Relaxed structures: BaSrHfSnO6

The Ba and Sr atoms of BaSrHfSnO6 were arranged in different patterns on the sites that they share. All patterns used one cell of 20 atoms with 4 of these sites, and the atoms and the lattice relaxed.

BaSrHfSnO6 (I-4), relaxed in r2SCAN (VASP):
{"group": "I-4", "cell": {"a": 5.798, "c": 8.267}, "sites": [["Ba", "2d", 0, 0.5, 0.75], ["Hf", "2b", 0, 0, 0.5], ["O", "4e", 0, 0, 0.2501], ["O", "8g", 0.2189, 0.719, 0.0074], ["Sn", "2a", 0, 0, 0], ["Sr", "2c", 0, 0.5, 0.25]]}

BaSrHfSnO6 (I-4), relaxed in PBE (VASP):
{"group": "I-4", "cell": {"a": 5.843, "c": 8.347}, "sites": [["Ba", "2d", 0, 0.5, 0.75], ["Hf", "2b", 0, 0, 0.5], ["O", "4e", 0, 0, 0.2507], ["O", "8g", 0.2137, 0.2853, 0.492], ["Sn", "2a", 0, 0, 0], ["Sr", "2c", 0, 0.5, 0.25]]}

BaSrHfSnO6 (P42/m), relaxed in PBE (VASP):
{"group": "P4_2/m", "cell": {"a": 5.851, "c": 8.333}, "sites": [["Ba", "2f", 0.5, 0.5, 0.25], ["Hf", "2d", 0, 0.5, 0.5], ["O", "4i", 0, 0.5, 0.2506], ["O", "4j", 0.214, 0.7854, 0.5], ["O", "4j", 0.2781, 0.2794, 0.5], ["Sn", "2c", 0, 0.5, 0], ["Sr", "2e", 0, 0, 0.25]]}

BaSrHfSnO6 (P4/n), relaxed in PBE (VASP):
{"group": "P4/n", "origin": 2, "cell": {"a": 5.847, "c": 8.34}, "sites": [["Ba", "2a", 0.25, 0.75, 0], ["Hf", "2c", 0.25, 0.25, 0.7455], ["O", "2c", 0.25, 0.25, 0.5002], ["O", "2c", 0.25, 0.25, 0.999], ["O", "8g", 0.0334, 0.5343, 0.2566], ["Sn", "2c", 0.25, 0.25, 0.2521], ["Sr", "2b", 0.25, 0.75, 0.5]]}
